Relaxed structures: GaAsO4

In GaAsO4, every Ga atom was replaced by Al or In. Each began in the structure of GaAsO4, and the atoms and the lattice relaxed within its symmetry.

InAsO4 (P3121), held on the lattice of GaAsO4, relaxed in PBEsol (VASP):
{"group": "P3_121", "cell": {"a": 5.005, "c": 11.493}, "sites": [["As", "3b", 0, 0.3989, "1/6"], ["In", "3a", 0, 0.416, "2/3"], ["O", "6c", 0.0195, 0.6112, 0.2864], ["O", "6c", 0.0383, 0.6933, 0.8079]]}
